Relaxed structures: ZrGeO4

Films of ZrGeO4 with (001) faces were cut to different thicknesses. Each has the bulk's composition, and bare surfaces. The in-plane lattice was held at the bulk's, and all atoms relaxed.

The (001) surface of ZrGeO4 (I41/a), 5.3 Å film, relaxed in PBE (GPAW):
12
Lattice="4.9131 0 0 0 4.9131 0 0 0 17.4199" pbc="T T F"
O 3.629 1.394 6.499
O 1.284 3.519 6.499
Ge 0 2.457 7.211
Zr 2.457 0 7.477
O 0.891 1.164 8.135
O 4.022 3.749 8.135
O 3.348 1.164 9.285
O 1.565 3.749 9.285
Zr 0 0 9.943
Ge 2.457 2.457 10.209
O 1.173 1.394 10.921
O 3.74 3.519 10.921

The (001) surface of ZrGeO4 (I41/a), 8.0 Å film, relaxed in PBE (GPAW):
18
Lattice="4.9131 0 0 0 4.9131 0 0 0 20.0938" pbc="T T F"
O 3.65 1.384 6.475
O 1.263 3.529 6.475
Ge 0 2.457 7.206
Zr 2.457 0 7.449
O 0.913 1.198 8.16
O 4 3.715 8.16
O 3.326 1.101 9.227
O 1.587 3.813 9.227
Zr 0 0 10.047
Ge 2.457 2.457 10.047
O 1.101 1.587 10.867
O 3.813 3.326 10.867
O 3.715 0.913 11.934
O 1.198 4 11.934
Zr 0 2.457 12.645
Ge 2.457 0 12.888
O 1.384 1.263 13.618
O 3.529 3.65 13.618

The (001) surface of ZrGeO4 (I41/a), 10.7 Å film, relaxed in PBE (GPAW):
24
Lattice="4.9131 0 0 0 4.9131 0 0 0 22.7677" pbc="T T F"
O 3.655 1.382 6.472
O 1.259 3.532 6.472
Ge 0 2.457 7.207
Zr 2.457 0 7.446
O 0.916 1.203 8.166
O 3.997 3.71 8.166
O 3.326 1.103 9.212
O 1.587 3.81 9.212
Zr 0 0 10.047
Ge 2.457 2.457 10.03
O 1.127 1.592 10.897
O 3.786 3.321 10.897
O 3.786 0.865 11.871
O 1.127 4.049 11.871
Ge 2.457 0 12.738
Zr 0 2.457 12.721
O 1.587 1.354 13.555
O 3.326 3.559 13.555
O 3.997 1.254 14.602
O 0.916 3.659 14.602
Zr 2.457 2.457 15.322
Ge 0 0 15.561
O 1.259 1.075 16.296
O 3.655 3.838 16.296
